Relaxed structures: NbVSb4

Films of NbVSb4 with (010) faces were cut to different thicknesses. Each has the bulk's composition, and bare surfaces. Indices refer to the conventional cell of the ordered crystal (Cm). The in-plane lattice was held at the bulk's, and all atoms relaxed.

The (010) surface of NbVSb4 (Cm), 3.6 Å film, spin-polarized, relaxed in r2SCAN:
12
Lattice="9.2848 -0.022 0 -2.7162 7.7797 0 0 0 14.793" pbc="T T F"
Sb 4.018 1.393 5.804
Sb -0.489 6.887 5.959
Sb 4.712 5.978 6.553
Sb 8.222 2.416 6.873
V 6.171 0.831 7.256
Nb 3.407 3.656 7.273
V 0.17 4.732 7.537
Nb -2.593 7.557 7.52
Sb 2.221 6.317 7.92
Sb 1.428 2.099 8.24
Sb 5.511 2.986 8.834
Sb 7.302 5.272 8.989

The (010) surface of NbVSb4 (Cm), 3.6 Å film, spin-polarized, relaxed in PBEsol:
12
Lattice="9.231 0.0017 0 -2.6808 7.6994 0 0 0 14.793" pbc="T T F"
Sb 4.041 1.362 5.842
Sb -0.513 6.799 6.02
Sb 4.746 5.958 6.635
Sb 8.128 2.432 6.918
Nb 3.387 3.661 7.195
V 6.155 0.815 7.269
V 0.199 4.663 7.524
Nb -2.569 7.51 7.598
Sb 2.172 6.281 7.875
Sb 1.471 2.108 8.158
Sb 5.443 2.95 8.773
Sb 7.316 5.213 8.951

The (010) surface of NbVSb4 (Cm), 5.4 Å film, relaxed in r2SCAN:
18
Lattice="9.2848 -0.022 0 -2.7162 7.7797 0 0 0 16.586" pbc="T T F"
Sb 4.211 1.38 6.149
Sb -0.558 6.894 6.192
Sb 4.642 6.449 6.737
Sb 8.189 1.977 6.774
Nb 3.121 4.003 6.985
V 0.466 4.409 7.164
V 6.207 0.712 8.293
Sb 1.7 2.054 8.293
Sb 5.4 3.156 8.293
Sb 7.44 5.016 8.293
Sb 1.842 6.395 8.293
Nb -2.613 7.63 8.293
V 0.466 4.409 9.422
Nb 3.121 4.003 9.601
Sb 8.189 1.977 9.812
Sb 4.642 6.449 9.849
Sb 4.211 1.38 10.437
Sb -0.558 6.894 10.394

The (010) surface of NbVSb4 (Cm), 5.4 Å film, relaxed in PBEsol:
18
Lattice="9.231 0.0017 0 -2.6808 7.6994 0 0 0 16.586" pbc="T T F"
Sb 4.205 1.354 6.199
Sb -0.56 6.828 6.233
Sb 4.649 6.392 6.71
Sb 8.119 2.01 6.781
Nb 3.116 3.984 6.992
V 0.48 4.354 7.196
V 6.194 0.721 8.293
Sb 1.726 2.002 8.293
Sb 5.374 3.154 8.293
Sb 7.394 4.996 8.293
Sb 1.871 6.35 8.293
Nb -2.615 7.561 8.293
V 0.48 4.354 9.39
Nb 3.116 3.984 9.594
Sb 8.119 2.01 9.805
Sb 4.649 6.392 9.876
Sb 4.205 1.354 10.387
Sb -0.56 6.828 10.353

The (010) surface of NbVSb4 (Cm), 7.2 Å film, relaxed in r2SCAN:
24
Lattice="9.2848 -0.022 0 -2.7162 7.7797 0 0 0 18.379" pbc="T T F"
Sb 4.274 1.263 6.322
Sb -0.592 6.992 6.296
Sb 8.364 2.145 6.425
Sb 4.525 6.328 6.496
Nb 3.208 3.903 6.637
V 0.356 4.471 6.761
V 6.295 0.591 8.236
Nb 6.508 7.743 8.176
Sb 1.445 2.525 8.324
Sb 5.308 3.293 8.288
Sb -1.688 5.011 8.311
Sb 2.075 5.859 8.331
Sb 8.075 1.958 10.048
Sb 4.313 1.11 10.068
V 0.294 4.492 10.143
Sb 4.729 6.404 10.055
Sb -0.692 7.194 10.091
Nb 3.224 3.865 10.203
V 6.357 0.57 11.618
Nb 9.209 0.002 11.742
Sb 1.241 2.45 11.883
Sb 2.363 6.046 11.954
Sb 5.409 3.091 12.083
Sb -1.726 5.164 12.057

The (010) surface of NbVSb4 (Cm), 7.2 Å film, relaxed in PBEsol:
24
Lattice="9.231 0.0017 0 -2.6808 7.6994 0 0 0 18.379" pbc="T T F"
Sb -0.568 6.916 6.347
Sb 4.245 1.263 6.369
Sb 8.192 2.146 6.548
Sb 4.578 6.261 6.555
Nb 3.183 3.884 6.668
V 0.38 4.402 6.801
V 6.293 0.624 8.229
Nb 6.493 7.68 8.212
Sb 1.466 2.465 8.339
Sb 5.304 3.297 8.291
Sb -1.654 4.965 8.347
Sb 2.06 5.849 8.328
Sb 4.302 1.116 10.032
Sb 4.742 6.316 10.04
Sb 8.016 2 10.051
Sb -0.652 7.146 10.088
Nb 3.218 3.83 10.167
V 0.337 4.473 10.151
V 6.336 0.553 11.578
Nb 9.139 0.035 11.711
Sb 1.303 2.411 11.824
Sb 2.236 5.995 11.831
Sb 5.388 3.068 12.032
Sb -1.711 5.112 12.01
